Relaxed structures: Ru5Pt7

In Ru5Pt7, one Pt atom in 21 (site 1 of 7) was replaced by Ni or Au. All runs used one cell of 36 atoms, in which the atoms and the lattice relaxed.

Ru5Pt7 (Cm), relaxed in r2SCAN:
{"group": "Cm", "cell": {"a": 11.661, "b": 3.843, "c": 8.697, "beta": 116.48}, "sites": [["Pt", "2a", 0.003, 0.5, 0.5155], ["Pt", "2a", 0.0885, 0.5, 0.2659], ["Pt", "2a", 0.1618, 0.5, 0.0004], ["Pt", "2a", 0.2493, 0, 0.2604], ["Pt", "2a", 0.2533, 0.5, 0.7583], ["Pt", "2a", 0.3378, 0, 0.0044], ["Pt", "2a", 0.4197, 0.5, 0.2625], ["Ru", "2a", 0.0726, 0, 0.7532], ["Ru", "2a", 0.1795, 0, 0.5197], ["Ru", "2a", 0.3335, 0.5, 0.5215], ["Ru", "2a", 0.4214, 0, 0.7527], ["Ru", "2a", 0.5, 0.5, 0.9988]]}

Ru5Pt7 (Cm), relaxed in PBEsol:
{"group": "Cm", "cell": {"a": 11.591, "b": 3.826, "c": 8.647, "beta": 116.49}, "sites": [["Pt", "2a", 0.0031, 0.5, 0.5157], ["Pt", "2a", 0.0881, 0.5, 0.2652], ["Pt", "2a", 0.162, 0.5, 0.0007], ["Pt", "2a", 0.2495, 0, 0.2607], ["Pt", "2a", 0.2534, 0.5, 0.7579], ["Pt", "2a", 0.3373, 0, 0.0043], ["Pt", "2a", 0.4197, 0.5, 0.2625], ["Ru", "2a", 0.0001, 0, 0.9999], ["Ru", "2a", 0.0738, 0, 0.7539], ["Ru", "2a", 0.1784, 0, 0.5188], ["Ru", "2a", 0.3338, 0.5, 0.5204], ["Ru", "2a", 0.4212, 0, 0.7535]]}

Ru5Pt7 (Cm), relaxed in HSE06:
{"group": "Cm", "cell": {"a": 11.615, "b": 3.817, "c": 8.661, "beta": 116.48}, "sites": [["Pt", "2a", 0.003, 0.5, 0.5157], ["Pt", "2a", 0.089, 0.5, 0.2668], ["Pt", "2a", 0.1612, 0.5, 0.9998], ["Pt", "2a", 0.2492, 0, 0.2604], ["Pt", "2a", 0.2532, 0.5, 0.7588], ["Pt", "2a", 0.3381, 0, 0.0044], ["Pt", "2a", 0.4197, 0.5, 0.262], ["Ru", "2a", 0.0715, 0, 0.7528], ["Ru", "2a", 0.1806, 0, 0.5206], ["Ru", "2a", 0.3335, 0.5, 0.5237], ["Ru", "2a", 0.4214, 0, 0.7508], ["Ru", "2a", 0.4999, 0.5, 0.9976]]}

Ni substituting for Pt (site 1 of 7) in Ru5Pt7 (Cm), 1 in 21, relaxed in r2SCAN:
36
Lattice="5.8169 -5.7523 -0.0019 -5.8169 -5.7523 0.0019 3.8633 0 -7.7603" pbc="T T T"
Pt 5.743 -5.752 -7.755
Pt 1.959 -9.581 -7.717
Pt 5.743 -9.616 -7.733
Pt 1.941 -5.752 -7.705
Pt 1.959 -1.924 -7.717
Pt 5.743 -1.889 -7.733
Pt 3.902 -9.636 -5.705
Pt 1.886 -7.652 -5.721
Pt 5.755 -7.675 -5.74
Ni -0.059 -5.752 -5.73
Pt 3.855 -5.752 -5.694
Pt 7.736 -5.752 -5.723
Pt 1.886 -3.853 -5.721
Pt 5.755 -3.83 -5.74
Pt 3.902 -1.869 -5.705
Pt 1.915 -9.586 -3.768
Ru -1.842 -5.752 -3.757
Pt 1.878 -5.752 -3.78
Pt 1.915 -1.919 -3.768
Ru -0.087 -7.658 -3.725
Ru 3.937 -7.676 -3.734
Ru 5.727 -5.752 -3.716
Ru -0.087 -3.846 -3.725
Ru 3.937 -3.828 -3.734
Ru 0.041 -9.579 -1.917
Pt -1.939 -7.663 -1.872
Ru 1.807 -7.669 -1.92
Ru -4.018 -5.752 -1.902
Ru 0.04 -5.752 -1.922
Pt 3.877 -5.752 -1.878
Pt -1.939 -3.842 -1.872
Ru 1.807 -3.836 -1.92
Ru 0.041 -1.926 -1.917
Ru 0.004 -7.673 -0.001
Ru 5.82 -5.752 -0.021
Ru 0.004 -3.831 -0.001

Ni substituting for Pt (site 1 of 7) in Ru5Pt7 (Cm), 1 in 21, relaxed in PBEsol:
36
Lattice="5.782 -5.7276 -0.003 -5.782 -5.7276 0.003 3.8415 0 -7.7168" pbc="T T T"
Pt 5.712 -9.573 -7.687
Pt 1.943 -9.54 -7.676
Ru 3.843 -7.641 -7.71
Pt 1.927 -5.728 -7.663
Pt 5.712 -5.728 -7.71
Ru 3.843 -3.815 -7.71
Pt 1.943 -1.916 -7.676
Pt 5.712 -1.882 -7.687
Pt 3.874 -9.589 -5.678
Pt 1.879 -7.62 -5.688
Pt 5.723 -7.642 -5.706
Ni -0.058 -5.728 -5.695
Pt 3.833 -5.728 -5.668
Pt 7.69 -5.728 -5.693
Pt 1.879 -3.835 -5.688
Pt 5.723 -3.814 -5.706
Pt 3.874 -1.866 -5.678
Pt 1.871 -5.728 -3.755
Pt 1.904 -9.544 -3.745
Ru -0.079 -7.625 -3.714
Ru 3.905 -7.643 -3.72
Ru -1.842 -5.728 -3.741
Ru 5.703 -5.728 -3.705
Ru -0.079 -3.831 -3.714
Ru 3.905 -3.813 -3.72
Pt 1.904 -1.911 -3.745
Ru 0.037 -9.538 -1.901
Pt -1.924 -7.631 -1.864
Ru 1.805 -7.637 -1.903
Ru -3.98 -5.728 -1.889
Ru 0.034 -5.728 -1.904
Pt 3.858 -5.728 -1.871
Pt -1.924 -3.825 -1.864
Ru 1.805 -3.818 -1.903
Ru 0.037 -1.917 -1.901
Ru 5.783 -5.728 -0.011

Ni substituting for Pt (site 1 of 7) in Ru5Pt7 (Cm), 1 in 21, relaxed in HSE06:
36
Lattice="5.7913 -5.7114 -0.0018 -5.7913 -5.7114 0.0018 3.8462 0 -7.7374" pbc="T T T"
Pt 1.954 -9.516 -7.69
Pt 5.715 -9.545 -7.722
Pt 1.946 -5.711 -7.689
Pt 5.711 -5.711 -7.736
Pt 1.954 -1.906 -7.69
Pt 5.715 -1.878 -7.722
Pt 3.898 -9.585 -5.681
Pt 1.876 -7.594 -5.709
Pt 5.726 -7.627 -5.724
Ni -0.044 -5.711 -5.723
Pt 3.845 -5.711 -5.67
Pt 7.699 -5.711 -5.706
Pt 1.876 -3.829 -5.709
Pt 5.726 -3.796 -5.724
Pt 3.898 -1.838 -5.681
Pt 1.904 -9.514 -3.756
Pt 1.87 -5.711 -3.765
Pt 1.904 -1.909 -3.756
Ru -0.097 -7.606 -3.689
Ru 3.928 -7.62 -3.717
Ru -1.848 -5.711 -3.721
Ru 5.696 -5.711 -3.691
Ru -0.097 -3.817 -3.689
Ru 3.928 -3.803 -3.717
Ru 0.049 -9.512 -1.925
Pt -1.934 -7.613 -1.86
Ru 1.788 -7.61 -1.919
Ru -4.008 -5.711 -1.9
Ru 0.045 -5.711 -1.936
Pt 3.857 -5.711 -1.867
Pt -1.934 -3.81 -1.86
Ru 1.788 -3.813 -1.919
Ru 0.049 -1.911 -1.925
Ru 0.01 -7.622 -0.007
Ru 5.791 -5.711 -0.048
Ru 0.01 -3.801 -0.007

Au substituting for Pt (site 1 of 7) in Ru5Pt7 (Cm), 1 in 21, relaxed in r2SCAN:
36
Lattice="5.8393 -5.771 -0.0029 -5.8393 -5.771 0.0029 3.8794 0 -7.7971" pbc="T T T"
Pt 1.966 -9.621 -7.758
Pt 1.986 -5.771 -7.777
Pt 1.966 -1.921 -7.758
Pt 5.782 -7.699 -5.768
Au -0.035 -5.771 -5.776
Pt 7.766 -5.771 -5.75
Pt 5.782 -3.843 -5.768
Pt 3.876 -9.62 -5.721
Pt 1.942 -7.709 -5.75
Pt 3.881 -5.771 -5.724
Pt 1.942 -3.833 -5.75
Pt 3.876 -1.922 -5.721
Pt 1.914 -9.618 -3.774
Pt 1.924 -5.771 -3.77
Pt 1.914 -1.924 -3.774
Ru -0.09 -7.71 -3.714
Ru 3.96 -7.694 -3.749
Ru -1.909 -5.771 -3.719
Ru 5.75 -5.771 -3.732
Ru -0.09 -3.832 -3.714
Ru 3.96 -3.848 -3.749
Ru 0.04 -9.618 -1.925
Pt -1.946 -7.703 -1.879
Ru 1.803 -7.692 -1.926
Ru -4.031 -5.771 -1.917
Ru 0.041 -5.771 -1.939
Pt 3.891 -5.771 -1.887
Ru 1.803 -3.85 -1.926
Pt -1.946 -3.839 -1.879
Ru 0.04 -1.924 -1.925
Ru 5.818 -5.771 -0.052
Pt 1.888 -9.611 -0.007
Ru 0.003 -7.698 -0.01
Pt 1.883 -5.771 0
Ru 0.003 -3.844 -0.01
Pt 1.888 -1.931 -0.007

Au substituting for Pt (site 1 of 7) in Ru5Pt7 (Cm), 1 in 21, relaxed in PBEsol:
36
Lattice="5.8032 -5.7459 -0.0036 -5.8032 -5.7459 0.0036 3.8565 0 -7.7516" pbc="T T T"
Pt 1.95 -9.579 -7.715
Pt 1.967 -5.746 -7.732
Pt 5.73 -5.746 -7.748
Pt 1.95 -1.913 -7.715
Pt 3.851 -9.577 -5.695
Pt 1.928 -7.675 -5.715
Pt 5.748 -7.665 -5.732
Au -0.035 -5.746 -5.738
Pt 3.855 -5.746 -5.697
Pt 7.718 -5.746 -5.717
Pt 1.928 -3.817 -5.715
Pt 5.748 -3.827 -5.732
Pt 3.851 -1.915 -5.695
Pt 1.904 -9.576 -3.751
Pt 1.904 -1.915 -3.751
Ru -0.08 -7.677 -3.702
Ru 3.926 -7.661 -3.734
Ru -1.903 -5.746 -3.705
Pt 1.913 -5.746 -3.746
Ru 5.723 -5.746 -3.721
Ru -0.08 -3.815 -3.702
Ru 3.926 -3.831 -3.734
Ru 0.035 -9.576 -1.908
Pt -1.93 -7.669 -1.872
Ru 1.803 -7.659 -1.91
Ru -3.995 -5.746 -1.902
Ru 0.037 -5.746 -1.919
Pt 3.872 -5.746 -1.879
Pt -1.93 -3.823 -1.872
Ru 1.803 -3.833 -1.91
Ru 0.035 -1.916 -1.908
Pt 1.878 -9.57 -0.004
Ru 0.001 -7.664 -0.002
Ru 5.781 -5.746 -0.038
Ru 0.001 -3.828 -0.002
Pt 1.878 -1.922 -0.004

Au substituting for Pt (site 1 of 7) in Ru5Pt7 (Cm), 1 in 21, relaxed in HSE06:
36
Lattice="5.8183 -5.7314 -0.004 -5.8183 -5.7314 0.004 3.867 0 -7.7661" pbc="T T T"
Pt 1.964 -9.557 -7.726
Pt 1.986 -5.731 -7.746
Pt 1.964 -1.906 -7.726
Au -0.03 -5.731 -5.756
Pt 3.868 -9.558 -5.689
Pt 1.944 -7.658 -5.732
Pt 5.761 -7.649 -5.746
Pt 3.873 -5.731 -5.694
Pt 7.739 -5.731 -5.73
Pt 1.944 -3.805 -5.732
Pt 5.761 -3.814 -5.746
Pt 3.868 -1.905 -5.689
Pt 1.906 -9.552 -3.757
Pt 1.914 -5.731 -3.757
Pt 1.906 -1.911 -3.757
Ru -0.099 -7.654 -3.681
Ru 3.958 -7.64 -3.729
Ru -1.897 -5.731 -3.694
Ru 5.721 -5.731 -3.701
Ru -0.099 -3.809 -3.681
Ru 3.958 -3.822 -3.729
Ru 0.048 -9.553 -1.931
Pt -1.943 -7.652 -1.868
Ru 1.784 -7.638 -1.922
Ru -4.03 -5.731 -1.908
Ru 0.049 -5.731 -1.947
Pt 3.872 -5.731 -1.876
Pt -1.943 -3.811 -1.868
Ru 1.784 -3.825 -1.922
Ru 0.048 -1.91 -1.931
Ru 5.799 -5.731 -0.065
Pt 1.877 -9.546 -0.011
Ru 0.007 -7.646 -0.019
Pt 1.87 -5.731 -0.005
Ru 0.007 -3.817 -0.019
Pt 1.877 -1.917 -0.011
